Relaxed structures: RuNiSi

Films of RuNiSi with (10-10) faces were cut to different thicknesses. Each has the bulk's composition, and bare surfaces. Indices refer to the conventional cell of the ordered crystal (P-62m). The in-plane lattice was held at the bulk's, and all atoms relaxed.

RuNiSi (P-62m), relaxed in PBEsol (VASP):
{"group": "P-62m", "cell": {"a": 6.657, "c": 2.821}, "sites": [["Ni", "3g", 0, 0.6222, 0.5], ["Ru", "3f", 0, 0.2873, 0], ["Si", "1b", 0, 0, 0.5], ["Si", "2c", "1/3", "2/3", 0]]}

The (10-10) surface of RuNiSi (P-62m), 5.8 Å film, relaxed in r2SCAN (VASP):
9
Lattice="6.6354 0 0 0 2.8717 0 0 0 17.3559" pbc="T T F"
Ni 4.708 1.436 6.577
Si 0.008 0 6.846
Ru 2.407 0 6.93
Ru 5.068 0 8.678
Ni 0.796 1.436 8.678
Si 3.113 1.436 8.678
Ru 2.407 0 10.426
Si 0.008 0 10.51
Ni 4.708 1.436 10.779

The (10-10) surface of RuNiSi (P-62m), 5.8 Å film, relaxed in PBEsol (VASP):
9
Lattice="6.6573 0 0 0 2.8213 0 0 0 17.3559" pbc="T T F"
Ni 4.693 1.411 6.569
Si 0.012 0 6.847
Ru 2.423 0 6.906
Ru 5.099 0 8.678
Ni 0.817 1.411 8.678
Si 3.128 1.411 8.678
Ru 2.423 0 10.45
Si 0.012 0 10.509
Ni 4.693 1.411 10.787

The (10-10) surface of RuNiSi (P-62m), 11.5 Å film, relaxed in r2SCAN (VASP):
18
Lattice="6.6354 0 0 0 2.8717 0 0 0 23.12" pbc="T T F"
Ni 4.693 1.436 6.629
Ru 2.296 0 6.851
Si 6.55 0 6.903
Si 3.185 1.436 8.465
Ni 0.78 1.436 8.671
Ru 5.099 0 8.879
Ru 2.537 0 10.277
Si 0.094 0 10.601
Ni 4.624 1.436 10.996
Ni 1.307 1.436 12.124
Si 3.412 0 12.519
Ru 5.855 0 12.843
Ru 1.782 0 14.241
Ni 4.098 1.436 14.449
Si 6.502 1.436 14.654
Si 3.232 0 16.217
Ru 5.614 0 16.269
Ni 1.376 1.436 16.491

The (10-10) surface of RuNiSi (P-62m), 11.5 Å film, relaxed in PBEsol (VASP):
18
Lattice="6.6573 0 0 0 2.8213 0 0 0 23.12" pbc="T T F"
Ni 4.658 1.411 6.614
Ru 2.278 0 6.799
Si 6.55 0 6.898
Si 3.183 1.411 8.435
Ni 0.799 1.411 8.672
Ru 5.122 0 8.881
Ru 2.579 0 10.283
Si 0.123 0 10.586
Ni 4.666 1.411 10.997
Ni 1.338 1.411 12.123
Si 3.452 0 12.534
Ru 5.907 0 12.836
Ru 1.793 0 14.239
Ni 4.128 1.411 14.448
Si 6.512 1.411 14.685
Si 3.222 0 16.222
Ru 5.606 0 16.321
Ni 1.329 1.411 16.506

The (10-10) surface of RuNiSi (P-62m), 17.3 Å film, relaxed in r2SCAN (VASP):
27
Lattice="6.6354 0 0 0 2.8717 0 0 0 28.884" pbc="T T F"
Ni 4.664 1.436 6.615
Ru 2.278 0 6.86
Si 6.533 0 6.897
Si 3.151 1.436 8.487
Ni 0.754 1.436 8.683
Ru 5.07 0 8.842
Ru 2.485 0 10.307
Si 0.069 0 10.615
Ni 4.616 1.436 10.926
Ni 1.305 1.436 12.209
Si 3.365 0 12.534
Ru 5.757 0 12.825
Ru 1.938 0 14.442
Si 0.065 1.436 14.442
Ni 4.167 1.436 14.442
Ru 5.757 0 16.059
Si 3.365 0 16.35
Ni 1.305 1.436 16.675
Ni 4.616 1.436 17.958
Si 0.069 0 18.269
Ru 2.485 0 18.577
Ru 5.07 0 20.042
Ni 0.754 1.436 20.201
Si 3.151 1.436 20.397
Ru 2.278 0 22.024
Si 6.533 0 21.987
Ni 4.664 1.436 22.269

The (10-10) surface of RuNiSi (P-62m), 17.3 Å film, relaxed in PBEsol (VASP):
27
Lattice="6.6573 0 0 0 2.8213 0 0 0 28.884" pbc="T T F"
Ni 4.62 1.411 6.603
Ru 2.251 0 6.809
Si 6.524 0 6.89
Si 3.139 1.411 8.456
Ni 0.759 1.411 8.684
Ru 5.08 0 8.841
Ru 2.504 0 10.307
Si 0.083 0 10.598
Ni 4.629 1.411 10.924
Ni 1.334 1.411 12.219
Si 3.403 0 12.533
Ru 5.797 0 12.802
Ru 1.988 0 14.442
Si 0.09 1.411 14.442
Ni 4.221 1.411 14.442
Ru 5.797 0 16.082
Si 3.403 0 16.351
Ni 1.334 1.411 16.665
Ni 4.629 1.411 17.96
Si 0.083 0 18.286
Ru 2.504 0 18.577
Ru 5.08 0 20.043
Ni 0.759 1.411 20.2
Si 3.139 1.411 20.428
Si 6.524 0 21.994
Ru 2.251 0 22.075
Ni 4.62 1.411 22.281
